Relaxed structures: Sn2GeS6

In Sn2GeS6, a fraction x of the Ge atoms was replaced by Zr. Every composition used one cell of 18 atoms with 2 of these sites, and the atoms and the lattice relaxed.

Sn2GeS6 (C2/m), relaxed in rev-vdW-DF2 (VASP):
{"group": "C2/m", "cell": {"a": 6.245, "b": 3.606, "c": 17.514, "beta": 90.01}, "sites": [["Ge", "2a", 0, 0, 0], ["S", "4i", 0.1664, 0.5, 0.5845], ["S", "4i", 0.1666, 0.5, 0.9226], ["S", "4i", 0.1669, 0.5, 0.243], ["Sn", "4i", 0.0003, 0, 0.3293]]}

Sn2ZrS6 (C2/m), relaxed in rev-vdW-DF2 (VASP):
{"group": "C2/m", "cell": {"a": 6.365, "b": 3.675, "c": 17.528, "beta": 90.0}, "sites": [["S", "4i", 0.1665, 0.5, 0.4173], ["S", "4i", 0.1667, 0.5, 0.0828], ["S", "4i", 0.1669, 0.5, 0.7523], ["Sn", "4i", 0.0002, 0, 0.6675], ["Zr", "2a", 0, 0, 0]]}
